Relaxed structures: TiCo2NiSi5

One point defect at a time was put into TiCo2NiSi5: Si vacancy (site 5 of 5); Ni-on-Co antisite (next to 5 Si and 3 Ti); Ni vacancy. The perfect cell has 36 atoms. Its lattice was held, and the atoms relaxed.

A neutral Si vacancy (site 5 of 5) in TiCo2NiSi5 (P3m1), 36-atom cell, relaxed in r2SCAN:
{"group": "P3m1", "cell": {"a": 7.635, "c": 9.403}, "sites": [["Co", "1a", 0, 0, 0.0292], ["Co", "1c", "2/3", "1/3", 0.3298], ["Co", "3d", 0.0008, 0.5004, 0.9929], ["Co", "3d", 0.167, 0.3341, 0.3224], ["Ni", "1b", "1/3", "2/3", 0.6717], ["Ni", "3d", 0.3289, 0.1645, 0.6779], ["Si", "1a", 0, 0, 0.7751], ["Si", "1b", "1/3", "2/3", 0.9207], ["Si", "1c", "2/3", "1/3", 0.0795], ["Si", "1c", "2/3", "1/3", 0.5874], ["Si", "3d", 0.0001, 0.5, 0.7515], ["Si", "3d", 0.166, 0.332, 0.5827], ["Si", "3d", 0.1703, 0.3405, 0.0819], ["Si", "3d", 0.3274, 0.1637, 0.9285], ["Si", "3d", 0.5026, 0.0051, 0.2395], ["Ti", "1b", "1/3", "2/3", 0.4036], ["Ti", "3d", 0.3312, 0.1656, 0.4089]]}

A neutral Si vacancy (site 5 of 5) in TiCo2NiSi5 (P3m1), 36-atom cell, relaxed in PBEsol:
{"group": "P3m1", "cell": {"a": 7.626, "c": 9.373}, "sites": [["Co", "1a", 0, 0, 0.0319], ["Co", "1c", "2/3", "1/3", 0.3303], ["Co", "3d", 0.0006, 0.5003, 0.993], ["Co", "3d", 0.1668, 0.3337, 0.3225], ["Ni", "1b", "1/3", "2/3", 0.6709], ["Ni", "3d", 0.3285, 0.1643, 0.6777], ["Si", "1a", 0, 0, 0.7752], ["Si", "1b", "1/3", "2/3", 0.92], ["Si", "1c", "2/3", "1/3", 0.0795], ["Si", "1c", "2/3", "1/3", 0.586], ["Si", "3d", 0.0001, 0.5, 0.751], ["Si", "3d", 0.1661, 0.3321, 0.5811], ["Si", "3d", 0.1704, 0.3407, 0.082], ["Si", "3d", 0.3268, 0.1634, 0.929], ["Si", "3d", 0.5025, 0.0051, 0.2408], ["Ti", "1b", "1/3", "2/3", 0.4036], ["Ti", "3d", 0.3302, 0.1651, 0.4091]]}

A neutral Ni-on-Co antisite (next to 5 Si and 3 Ti) in TiCo2NiSi5 (P3m1), 36-atom cell, relaxed in r2SCAN:
{"group": "P3m1", "cell": {"a": 7.635, "c": 9.403}, "sites": [["Co", "1b", "1/3", "2/3", 0.9969], ["Co", "3d", 0.0009, 0.5005, 0.325], ["Co", "3d", 0.3328, 0.1664, 0.9979], ["Ni", "1a", 0, 0, 0.3223], ["Ni", "1c", "2/3", "1/3", 0.6763], ["Ni", "3d", 0.1667, 0.3333, 0.6757], ["Si", "1a", 0, 0, 0.0785], ["Si", "1a", 0, 0, 0.5876], ["Si", "1b", "1/3", "2/3", 0.2433], ["Si", "1b", "1/3", "2/3", 0.7546], ["Si", "1c", "2/3", "1/3", 0.9245], ["Si", "3d", 0.0002, 0.5001, 0.0813], ["Si", "3d", 0.1668, 0.3337, 0.924], ["Si", "3d", 0.3339, 0.1669, 0.7558], ["Si", "3d", 0.3355, 0.1678, 0.2443], ["Si", "3d", 0.5003, 0.0007, 0.5859], ["Ti", "1c", "2/3", "1/3", 0.4113], ["Ti", "3d", 0.1685, 0.337, 0.4115]]}

A neutral Ni-on-Co antisite (next to 5 Si and 3 Ti) in TiCo2NiSi5 (P3m1), 36-atom cell, relaxed in PBEsol:
{"group": "P3m1", "cell": {"a": 7.626, "c": 9.373}, "sites": [["Co", "1b", "1/3", "2/3", 0.9972], ["Co", "3d", 0.0009, 0.5004, 0.3255], ["Co", "3d", 0.3328, 0.1664, 0.9983], ["Ni", "1a", 0, 0, 0.3229], ["Ni", "1c", "2/3", "1/3", 0.6758], ["Ni", "3d", 0.1667, 0.3333, 0.6753], ["Si", "1a", 0, 0, 0.0785], ["Si", "1a", 0, 0, 0.5859], ["Si", "1b", "1/3", "2/3", 0.2446], ["Si", "1b", "1/3", "2/3", 0.7542], ["Si", "1c", "2/3", "1/3", 0.9245], ["Si", "3d", 0.0002, 0.5001, 0.0813], ["Si", "3d", 0.1668, 0.3337, 0.9239], ["Si", "3d", 0.3339, 0.167, 0.7554], ["Si", "3d", 0.3354, 0.1677, 0.2456], ["Si", "3d", 0.5004, 0.0007, 0.5844], ["Ti", "1c", "2/3", "1/3", 0.4117], ["Ti", "3d", 0.1684, 0.3368, 0.4119]]}

A neutral Ni vacancy in TiCo2NiSi5 (P3m1), 36-atom cell, relaxed in r2SCAN:
{"group": "P3m1", "cell": {"a": 7.635, "c": 9.403}, "sites": [["Co", "1b", "1/3", "2/3", 0.3179], ["Co", "1c", "2/3", "1/3", 0.0018], ["Co", "3d", 0.1637, 0.3274, 0.9907], ["Co", "3d", 0.3315, 0.1657, 0.3291], ["Ni", "3d", 0.5003, 0.0007, 0.6771], ["Si", "1a", 0, 0, 0.9265], ["Si", "1b", "1/3", "2/3", 0.0763], ["Si", "1b", "1/3", "2/3", 0.5873], ["Si", "1c", "2/3", "1/3", 0.2483], ["Si", "1c", "2/3", "1/3", 0.7601], ["Si", "3d", 0.1617, 0.3235, 0.7447], ["Si", "3d", 0.1636, 0.3272, 0.2434], ["Si", "3d", 0.3339, 0.1669, 0.0853], ["Si", "3d", 0.3449, 0.1724, 0.5864], ["Si", "3d", 0.5005, 0.0011, 0.9249], ["Ti", "1a", 0, 0, 0.435], ["Ti", "3d", 0.0044, 0.5022, 0.4088]]}

A neutral Ni vacancy in TiCo2NiSi5 (P3m1), 36-atom cell, relaxed in PBEsol:
{"group": "P3m1", "cell": {"a": 7.626, "c": 9.373}, "sites": [["Co", "1b", "1/3", "2/3", 0.3181], ["Co", "1c", "2/3", "1/3", 0.0024], ["Co", "3d", 0.1636, 0.3273, 0.9909], ["Co", "3d", 0.3314, 0.1657, 0.33], ["Ni", "3d", 0.5002, 0.0004, 0.677], ["Si", "1a", 0, 0, 0.9234], ["Si", "1b", "1/3", "2/3", 0.0758], ["Si", "1b", "1/3", "2/3", 0.5856], ["Si", "1c", "2/3", "1/3", 0.2497], ["Si", "1c", "2/3", "1/3", 0.7603], ["Si", "3d", 0.1601, 0.3202, 0.7436], ["Si", "3d", 0.1633, 0.3266, 0.2446], ["Si", "3d", 0.3336, 0.1668, 0.0852], ["Si", "3d", 0.3454, 0.1727, 0.5851], ["Si", "3d", 0.5004, 0.0009, 0.9249], ["Ti", "1a", 0, 0, 0.4373], ["Ti", "3d", 0.0047, 0.5024, 0.4092]]}
